Relaxed structures: VOF2

In VOF2, one V atom in 8 was replaced by Mn or Sb. All runs used one cell of 32 atoms, in which the atoms and the lattice relaxed.

VOF2 (Pnn2), spin-polarized, relaxed in r2SCAN+rVV10 (our DFT code):
{"group": "Pnn2", "cell": {"a": 5.365, "b": 7.301, "c": 5.092}, "sites": [["F", "2a", 0, 0, 0.8491], ["F", "2b", 0, 0.5, 0.0769], ["F", "4c", 0.2495, 0.3107, 0.7051], ["O", "4c", 0.2453, 0.7005, 0.7076], ["V", "4c", 0.0396, 0.243, 0.9966]]}

VOF2 (Pnn2), spin-polarized, relaxed in LDA+U (SIESTA):
{"group": "Pnn2", "cell": {"a": 5.301, "b": 7.134, "c": 4.851}, "sites": [["F", "2a", 0, 0, 0.8203], ["F", "2b", 0, 0.5, 0.1116], ["F", "4c", 0.248, 0.3295, 0.703], ["O", "4c", 0.2405, 0.6928, 0.7118], ["V", "4c", 0.0336, 0.2433, 0.9916]]}

Mn substituting for V in VOF2 (Pnn2), 1 in 8, spin-polarized, relaxed in r2SCAN (our DFT code):
32
Lattice="5.3557 5.1414 0.2731 -5.1839 4.9671 -0.2838 -0.0807 -5.069 7.3729" pbc="T T T"
F 0.035 0.734 0.007
F -1.047 3.72 1.342
O -3.63 4.123 1.273
F 4.271 3.907 1.649
O 1.599 4.125 1.671
V 0.25 0.053 1.809
V -2.409 2.465 1.75
Mn 0.091 5.26 1.841
V 2.702 2.791 1.973
O -1.385 6.39 2.012
O -1.47 1.227 2.156
F 1.13 1.66 2.3
F 1.251 6.8 2.287
F -2.587 3.203 3.545
F 0.04 -0.377 3.686
F 0.089 4.66 3.787
F 2.699 3.294 3.876
O -3.665 1.152 4.967
F -1.017 1.688 5.019
O 1.618 1.244 5.214
V -2.767 2.423 5.306
F 4.27 1.768 5.365
V -0.243 0.017 5.557
V 2.516 2.505 5.597
V -0.172 5.046 5.587
O -1.574 -0.837 5.776
O -1.509 4.209 5.825
F 1.034 -1.313 6.002
F 1.125 3.731 6.064
F 0.049 0.739 7.249
F -2.563 2.136 7.173
F 2.73 2.181 7.496

Mn substituting for V in VOF2 (Pnn2), 1 in 8, spin-polarized, relaxed in PBEsol (our DFT code):
32
Lattice="5.4282 5.2765 0.1643 -5.2182 5.06 -0.1656 -0.2614 -5.1737 7.4202" pbc="T T T"
F -0.032 0.661 0.006
O -3.892 4.018 1.392
F -1.307 3.974 1.448
O 1.464 4.085 1.67
F 4.1 4.179 1.687
V 0.162 0.036 1.822
V -2.456 2.543 1.817
V 2.695 2.842 1.935
Mn 0.081 5.366 1.856
O -1.307 6.66 2.04
O -1.348 1.421 2.161
F 1.266 1.528 2.189
F 1.416 6.817 2.24
F -2.705 3.199 3.626
F 0.015 -0.292 3.715
F 0.123 4.848 3.824
F 2.621 3.294 3.851
F -1.351 1.511 5.063
O -4.037 1.388 5.182
O 1.301 1.498 5.317
F 3.995 1.611 5.298
V -2.928 2.516 5.422
V -0.33 -0.003 5.587
V 2.413 2.612 5.606
V -0.221 5.136 5.617
O -1.5 -1.083 5.773
O -1.406 4.078 5.816
F 1.177 -1.07 6.002
F 1.283 4.073 6.077
F -0.194 0.688 7.3
F -2.703 2.262 7.282
F 2.63 2.311 7.499

Mn substituting for V in VOF2 (Pnn2), 1 in 8, spin-polarized, relaxed in r2SCAN+rVV10 (our DFT code):
32
Lattice="5.2965 5.0049 0.3362 -5.1553 4.8649 -0.3455 0.0277 -4.9499 7.2618" pbc="T T T"
F 0.042 0.795 0.005
F -0.962 3.568 1.246
O -3.517 4.096 1.161
F 4.312 3.745 1.603
O 1.643 4.082 1.619
V -2.375 2.403 1.696
V 0.291 0.057 1.779
Mn 0.098 5.137 1.817
V 2.7 2.724 1.975
O -1.413 6.195 2.016
O -1.493 1.141 2.151
F 1.195 6.698 2.325
F 1.085 1.68 2.351
F -2.514 3.213 3.454
F 0.082 -0.454 3.632
F 0.113 4.465 3.717
F 2.718 3.301 3.85
O -3.542 1.091 4.785
F -0.905 1.694 4.883
O 1.698 1.166 5.104
V -2.675 2.372 5.187
F 4.336 1.76 5.278
V -0.172 0.025 5.486
V 2.561 2.44 5.535
V -0.119 4.938 5.505
O -1.533 -0.78 5.728
O -1.487 4.152 5.766
F 1.052 -1.334 5.995
F 1.124 3.593 6.038
F -2.463 2.002 7.037
F 0.138 0.801 7.156
F 2.783 2.041 7.419

Mn substituting for V in VOF2 (Pnn2), 1 in 8, spin-polarized, relaxed in LDA+U (SIESTA):
32
Lattice="5.153 4.7662 0.3904 -5.0854 4.7074 -0.4235 0.1645 -4.7705 7.1362" pbc="T T T"
F -2.5 6.594 -0.207
F 0.03 0.871 0.024
O -3.388 3.988 1.044
F -0.848 3.37 1.094
F 4.269 3.435 1.536
O 1.701 3.961 1.536
V -2.341 2.333 1.619
V 0.283 0.07 1.751
Mn 0.092 4.917 1.767
V 2.661 2.582 1.963
O -1.493 5.89 2.003
O -1.457 1.032 2.123
F 1.049 1.699 2.386
F 1.069 6.463 2.387
F -2.433 3.211 3.339
F 0.125 -0.572 3.546
F 0.17 4.122 3.64
F 2.683 3.224 3.735
O -3.409 1.034 4.648
F -0.797 1.684 4.666
O 1.717 1.051 4.95
F 4.358 1.663 5.096
V -2.541 2.367 5.059
V -0.07 0.063 5.37
V -0.017 4.736 5.39
V 2.615 2.328 5.469
O -1.482 -0.765 5.59
O -1.459 3.986 5.688
F 1.057 -1.316 6.054
F 1.12 3.365 6.05
F 0.192 0.908 7.011
F 2.793 1.793 7.306
